Computed properties of RuCu2O5 (I4mm)

The starting structure is a calculated one from the Alexandria database (agm005980105).

Method
Structure relaxed by rev-vdW-DF2 in the program VASP. Relaxed separately: r2SCAN+D3(BJ) (VASP).

Computing times, on virtual CPUs of a shared Intel Xeon server
Method | k-points | One run
rev-vdW-DF2 (VASP) | 9×9×9 | not given
mBEEF (VASP) | 9×9×9 | not given
r2SCAN+D3(BJ) (VASP) | 9×9×9 | not given
PBEsol+DMFT (w2dynamics) | 8×8×8 | 62 min on 8 CPUs
One run is the wall time to compute the 8-atom cell from scratch, at fixed geometry with those k-points, plus any analysis of its bands, orbitals and charges, which differs between methods. DMFT's k-points and times are for primitive cells, which can have fewer atoms, and one run covers its bands and all the iterations of its loop.

A machine-learned potential finds that this structure, once disturbed, distorts and gains at least 11 meV per atom. The density of states is a broadened average over interpolated bands, and can be 20% or more from the value at the Fermi level itself.

Structure
data_RuCu2O5
_symmetry_space_group_name_H-M 'I4mm'
_symmetry_Int_Tables_number 107
_cell_length_a 5.424
_cell_length_b 5.424
_cell_length_c 9.069
_cell_angle_alpha 90
_cell_angle_beta 90
_cell_angle_gamma 90
loop_
_atom_site_label
_atom_site_fract_x
_atom_site_fract_y
_atom_site_fract_z
O1 0.2738 0.2738 0.2159
O2 0 0 0.9856
Cu1 0 0.5 0.1936
Ru1 0 0 0.8011

Properties
Formation energy (eV/atom): rev-vdW-DF2 gives −0.739, r2SCAN+D3(BJ) gives −0.699
Volume per atom (Å³): rev-vdW-DF2 gives 16.68, r2SCAN+D3(BJ) gives 16.00
Density of states at E_F (states/eV per atom): rev-vdW-DF2 gives 0.24, r2SCAN+D3(BJ) gives 0.23

It has no band gap in rev-vdW-DF2, and the states at the Fermi level are mainly Cu d and O p. The hybrid HSE06+D3(BJ) in the program VASP has no result, as it failed a test of convergence. Dynamical mean-field theory (PBEsol+DMFT in w2dynamics; U = 9.4 eV and J = 0.98 eV on Cu d; U = 4.8 eV and J = 0.62 eV on Ru d; a static U of 8 eV on O p) describes the paramagnet at 600 K. Such results depend on U and J, and a gap is typically 0.6 eV off. The paramagnet is an insulator, whose states are 66% Cu and Ru d just below the gap and 51% just above. It has a gap of about 0.8 eV and unscreened d moments of up to 0.8 μB.